Relaxed structures: CdHg3STe3

Biaxial strain was applied to CdHg3STe3 in the (001) plane. Positive strain is tensile. Indices refer to the conventional cell of the ordered crystal (Amm2). The atoms and the rest of the lattice relaxed, so that the only stress is the imposed one.

CdHg3STe3 (Amm2), relaxed in optPBE-vdW (VASP):
{"group": "Amm2", "cell": {"a": 4.596, "b": 9.222, "c": 13.039}, "sites": [["Cd", "2a", 0, 0, 0.4824], ["Hg", "2a", 0, 0, 0.0038], ["Hg", "4e", 0.5, 0.2349, 0.2569], ["S", "2b", 0.5, 0, 0.3769], ["Te", "2b", 0.5, 0, 0.8745], ["Te", "4d", 0, 0.2443, 0.6243]]}

CdHg3STe3 (Amm2), -1% biaxial strain in the (001) plane, relaxed in r2SCAN (VASP):
{"group": "Amm2", "cell": {"a": 4.483, "b": 8.985, "c": 13.009}, "sites": [["Cd", "2a", 0, 0, 0.4813], ["Hg", "2a", 0, 0, 0.0047], ["Hg", "4e", 0.5, 0.236, 0.2567], ["S", "2b", 0.5, 0, 0.3756], ["Te", "2b", 0.5, 0, 0.8755], ["Te", "4d", 0, 0.2438, 0.6247]]}

CdHg3STe3 (Amm2), -1% biaxial strain in the (001) plane, relaxed in PBEsol (VASP):
{"group": "Amm2", "cell": {"a": 4.444, "b": 8.9, "c": 12.891}, "sites": [["Cd", "2a", 0, 0, 0.4814], ["Hg", "2a", 0, 0, 0.0047], ["Hg", "4e", 0.5, 0.2357, 0.2569], ["S", "2b", 0.5, 0, 0.3752], ["Te", "2b", 0.5, 0, 0.8755], ["Te", "4d", 0, 0.2433, 0.6248]]}

CdHg3STe3 (Amm2), -1% biaxial strain in the (001) plane, relaxed in optPBE-vdW (VASP):
{"group": "Amm2", "cell": {"a": 4.549, "b": 9.128, "c": 13.227}, "sites": [["Cd", "2a", 0, 0, 0.4808], ["Hg", "2a", 0, 0, 0.0057], ["Hg", "4e", 0.5, 0.2366, 0.2567], ["S", "2b", 0.5, 0, 0.3756], ["Te", "2b", 0.5, 0, 0.876], ["Te", "4d", 0, 0.2425, 0.6242]]}

CdHg3STe3 (Amm2), +1% biaxial strain in the (001) plane, relaxed in r2SCAN (VASP):
{"group": "Amm2", "cell": {"a": 4.574, "b": 9.166, "c": 12.641}, "sites": [["Cd", "2a", 0, 0, 0.4834], ["Hg", "2a", 0, 0, 0.0019], ["Hg", "4e", 0.5, 0.2337, 0.2569], ["S", "2b", 0.5, 0, 0.3775], ["Te", "2b", 0.5, 0, 0.8735], ["Te", "4d", 0, 0.2464, 0.6249]]}

CdHg3STe3 (Amm2), +1% biaxial strain in the (001) plane, relaxed in PBEsol (VASP):
{"group": "Amm2", "cell": {"a": 4.534, "b": 9.08, "c": 12.526}, "sites": [["Cd", "2a", 0, 0, 0.4837], ["Hg", "2a", 0, 0, 0.0019], ["Hg", "4e", 0.5, 0.2334, 0.2571], ["S", "2b", 0.5, 0, 0.3771], ["Te", "2b", 0.5, 0, 0.8733], ["Te", "4d", 0, 0.2461, 0.6249]]}

CdHg3STe3 (Amm2), +1% biaxial strain in the (001) plane, relaxed in optPBE-vdW (VASP):
{"group": "Amm2", "cell": {"a": 4.641, "b": 9.313, "c": 12.847}, "sites": [["Cd", "2a", 0, 0, 0.484], ["Hg", "2a", 0, 0, 0.0018], ["Hg", "4e", 0.5, 0.2333, 0.257], ["S", "2b", 0.5, 0, 0.3783], ["Te", "2b", 0.5, 0, 0.873], ["Te", "4d", 0, 0.246, 0.6244]]}

CdHg3STe3 (Amm2), +2% biaxial strain in the (001) plane, relaxed in r2SCAN (VASP):
{"group": "Amm2", "cell": {"a": 4.619, "b": 9.257, "c": 12.448}, "sites": [["Cd", "2a", 0, 0, 0.4847], ["Hg", "2a", 0, 0, 0.0002], ["Hg", "4e", 0.5, 0.2324, 0.257], ["S", "2b", 0.5, 0, 0.3786], ["Te", "2b", 0.5, 0, 0.8723], ["Te", "4d", 0, 0.2477, 0.625]]}

CdHg3STe3 (Amm2), +2% biaxial strain in the (001) plane, relaxed in PBEsol (VASP):
{"group": "Amm2", "cell": {"a": 4.579, "b": 9.17, "c": 12.336}, "sites": [["Cd", "2a", 0, 0, 0.4849], ["Hg", "2a", 0, 0, 0.0003], ["Hg", "4e", 0.5, 0.2322, 0.2572], ["S", "2b", 0.5, 0, 0.3782], ["Te", "2b", 0.5, 0, 0.8721], ["Te", "4d", 0, 0.2474, 0.625]]}

CdHg3STe3 (Amm2), +2% biaxial strain in the (001) plane, relaxed in optPBE-vdW (VASP):
{"group": "Amm2", "cell": {"a": 4.687, "b": 9.405, "c": 12.647}, "sites": [["Cd", "2a", 0, 0, 0.486], ["Hg", "2a", 0, 0, 0.9994], ["Hg", "4e", 0.5, 0.2314, 0.2571], ["S", "2b", 0.5, 0, 0.38], ["Te", "2b", 0.5, 0, 0.8712], ["Te", "4d", 0, 0.2478, 0.6246]]}

CdHg3STe3 (Amm2), +2% biaxial strain in the (001) plane, other dimensions held, relaxed in r2SCAN (VASP):
{"group": "Amm2", "cell": {"a": 4.619, "b": 9.257, "c": 12.828}, "sites": [["Cd", "2a", 0, 0, 0.4837], ["Hg", "2a", 0, 0, 0.002], ["Hg", "4e", 0.5, 0.2345, 0.2567], ["S", "2b", 0.5, 0, 0.377], ["Te", "2b", 0.5, 0, 0.8741], ["Te", "4d", 0, 0.247, 0.6249]]}

CdHg3STe3 (Amm2), +2% biaxial strain in the (001) plane, other dimensions held, relaxed in PBEsol (VASP):
{"group": "Amm2", "cell": {"a": 4.579, "b": 9.17, "c": 12.712}, "sites": [["Cd", "2a", 0, 0, 0.484], ["Hg", "2a", 0, 0, 0.0019], ["Hg", "4e", 0.5, 0.2343, 0.2569], ["S", "2b", 0.5, 0, 0.3765], ["Te", "2b", 0.5, 0, 0.8739], ["Te", "4d", 0, 0.2469, 0.625]]}

CdHg3STe3 (Amm2), +2% biaxial strain in the (001) plane, other dimensions held, relaxed in optPBE-vdW (VASP):
{"group": "Amm2", "cell": {"a": 4.687, "b": 9.405, "c": 13.041}, "sites": [["Cd", "2a", 0, 0, 0.4842], ["Hg", "2a", 0, 0, 0.0019], ["Hg", "4e", 0.5, 0.2341, 0.2568], ["S", "2b", 0.5, 0, 0.3778], ["Te", "2b", 0.5, 0, 0.8737], ["Te", "4d", 0, 0.2466, 0.6244]]}
